Relaxed structures: In7Bi

One point defect at a time was put into In7Bi: In vacancy (site 1 of 3); In vacancy (site 2 of 3); In vacancy (site 3 of 3). The perfect cell has 24 atoms. Its lattice was held, and the atoms relaxed.

A neutral In vacancy (site 1 of 3) in In7Bi (P-6m2), 24-atom cell, relaxed in PBEsol (VASP):
23
Lattice="3.3239 -5.7572 -5.5451 -6.6478 0 -5.5451 3.3239 5.7572 -5.5451" pbc="T T T"
Bi 0.109 -0.116 -13.959
In -1.648 2.842 -13.875
In 1.709 -0.891 -11.154
In 0 -3.812 -11.061
In -1.64 -0.897 -11.095
In 4.931 -0.9 -11.094
In -0.019 1.991 -11.1
In 1.609 -3.019 -8.352
In -3.334 -0.004 -8.353
In -1.609 -3.019 -8.283
Bi 0 -0.131 -8.318
In 3.334 -0.004 -8.283
In -1.62 2.848 -8.288
In 1.62 2.848 -8.347
In 0 -3.812 -5.574
In 3.324 -3.71 -5.545
In -4.931 -0.9 -5.542
In -1.709 -0.891 -5.481
In 1.64 -0.897 -5.541
In 0.019 1.991 -5.535
In 3.324 1.993 -5.545
In 1.648 2.842 -2.76
Bi -0.109 -0.116 -2.676

A neutral In vacancy (site 2 of 3) in In7Bi (P-6m2), 24-atom cell, relaxed in PBEsol (VASP):
23
Lattice="3.3239 -5.7572 -5.5451 -6.6478 0 -5.5451 3.3239 5.7572 -5.5451" pbc="T T T"
Bi -0.018 0.011 -13.863
In 3.337 -0.013 -13.825
In -0.023 -3.825 -11.09
In -1.737 -0.954 -11.069
In 1.635 -0.977 -11.057
In -3.296 1.933 -11.135
In 0.012 1.938 -11.098
In 3.326 1.888 -11.046
In -3.344 -0.028 -8.434
In -1.644 2.874 -8.356
In -1.611 -2.923 -8.321
In -4.921 2.856 -8.314
In 1.682 2.867 -8.318
In 1.676 -2.847 -8.201
Bi 0.005 -0.011 -8.201
In 3.293 -0.028 -8.226
In 3.281 -3.776 -5.566
In -1.675 -0.962 -5.572
In -4.984 -0.927 -5.579
In -0.005 1.931 -5.518
In 1.651 4.778 -5.538
In 1.671 -2.838 -2.864
Bi 0.012 0.001 -2.889

A neutral In vacancy (site 3 of 3) in In7Bi (P-6m2), 24-atom cell, relaxed in PBEsol (VASP):
{"group": "R32", "cell": {"a": 11.514, "c": 16.635}, "sites": [["Bi", "9d", 0, 0.3328, 0], ["In", "6c", 0, 0, 0.1653], ["In", "9d", 0, 0.8323, 0], ["In", "9e", 0, 0.4986, 0.5], ["In", "18f", 0.0002, 0.8362, 0.6643], ["In", "18f", 0.0023, 0.5054, 0.1651]]}
